Relaxed structures: In4AsSb2P

In In4AsSb2P, every In atom was replaced by Al or Ga. Each began in the structure of In4AsSb2P, and the atoms and the lattice relaxed within its symmetry.

In4AsSb2P (Pm), relaxed in r2SCAN (VASP):
{"group": "Pm", "cell": {"a": 7.694, "b": 4.442, "c": 7.713, "beta": 109.41}, "sites": [["As", "1a", 0.3742, 0, 0.6234], ["In", "1a", 0, 0, 0.5174], ["In", "1a", 0.4952, 0, 0.9848], ["In", "1b", 0.5116, 0.5, 0.5167], ["In", "1b", 0.9925, 0.5, 0.9783], ["P", "1b", 0.875, 0.5, 0.6246], ["Sb", "1a", 0.8763, 0, 0.1272], ["Sb", "1b", 0.3751, 0.5, 0.1276]]}

Al4AsSb2P (Pm), relaxed in r2SCAN (VASP):
{"group": "Pm", "cell": {"a": 7.192, "b": 4.153, "c": 7.221, "beta": 109.39}, "sites": [["Al", "1a", 0.0004, 0, 0.5197], ["Al", "1a", 0.4944, 0, 0.9824], ["Al", "1b", 0.5125, 0.5, 0.5187], ["Al", "1b", 0.9915, 0.5, 0.9754], ["As", "1a", 0.3744, 0, 0.6234], ["P", "1b", 0.8748, 0.5, 0.6245], ["Sb", "1a", 0.8766, 0, 0.1278], ["Sb", "1b", 0.3753, 0.5, 0.1281]]}

Al4AsSb2P (Pm), relaxed in PBE (VASP):
{"group": "Pm", "cell": {"a": 7.251, "b": 4.186, "c": 7.276, "beta": 109.4}, "sites": [["Al", "1a", 0.4946, 0, 0.983], ["Al", "1a", 0.9999, 0, 0.5197], ["Al", "1b", 0.5131, 0.5, 0.5188], ["Al", "1b", 0.9913, 0.5, 0.975], ["As", "1a", 0.3744, 0, 0.6234], ["P", "1b", 0.8748, 0.5, 0.6243], ["Sb", "1a", 0.8766, 0, 0.1276], ["Sb", "1b", 0.3752, 0.5, 0.1281]]}

Ga4AsSb2P (Pm), relaxed in r2SCAN (VASP):
{"group": "Pm", "cell": {"a": 7.166, "b": 4.139, "c": 7.18, "beta": 109.41}, "sites": [["As", "1a", 0.3754, 0, 0.6255], ["Ga", "1a", 0.495, 0, 0.9848], ["Ga", "1a", 0.9998, 0, 0.5178], ["Ga", "1b", 0.5122, 0.5, 0.5172], ["Ga", "1b", 0.9921, 0.5, 0.977], ["P", "1b", 0.8752, 0.5, 0.6261], ["Sb", "1a", 0.8756, 0, 0.1254], ["Sb", "1b", 0.3748, 0.5, 0.1262]]}

Ga4AsSb2P (Pm), relaxed in PBE (VASP):
{"group": "Pm", "cell": {"a": 7.259, "b": 4.191, "c": 7.27, "beta": 109.43}, "sites": [["As", "1a", 0.3753, 0, 0.6252], ["Ga", "1a", 0.4952, 0, 0.9847], ["Ga", "1a", 0.9994, 0, 0.5184], ["Ga", "1b", 0.5128, 0.5, 0.5176], ["Ga", "1b", 0.9918, 0.5, 0.9764], ["P", "1b", 0.875, 0.5, 0.626], ["Sb", "1a", 0.8757, 0, 0.1255], ["Sb", "1b", 0.3748, 0.5, 0.1263]]}

Ga4AsSb2P (Pm), held on the lattice of In4AsSb2P, relaxed in r2SCAN (VASP):
{"group": "Pm", "cell": {"a": 7.683, "b": 4.449, "c": 7.709, "beta": 109.2}, "sites": [["As", "1a", 0.3783, 0, 0.6305], ["Ga", "1a", 0.4952, 0, 0.9854], ["Ga", "1a", 0.9999, 0, 0.5169], ["Ga", "1b", 0.5121, 0.5, 0.5168], ["Ga", "1b", 0.992, 0.5, 0.9775], ["P", "1b", 0.8755, 0.5, 0.631], ["Sb", "1a", 0.8731, 0, 0.1202], ["Sb", "1b", 0.3739, 0.5, 0.1216]]}

Ga4AsSb2P (Pm), held on the lattice of In4AsSb2P, relaxed in PBE (VASP):
{"group": "Pm", "cell": {"a": 7.768, "b": 4.505, "c": 7.79, "beta": 109.18}, "sites": [["As", "1a", 0.3784, 0, 0.6303], ["Ga", "1a", 0.4951, 0, 0.985], ["Ga", "1a", 0.9997, 0, 0.5178], ["Ga", "1b", 0.5132, 0.5, 0.5179], ["Ga", "1b", 0.9912, 0.5, 0.976], ["P", "1b", 0.8753, 0.5, 0.6306], ["Sb", "1a", 0.8732, 0, 0.1203], ["Sb", "1b", 0.374, 0.5, 0.122]]}
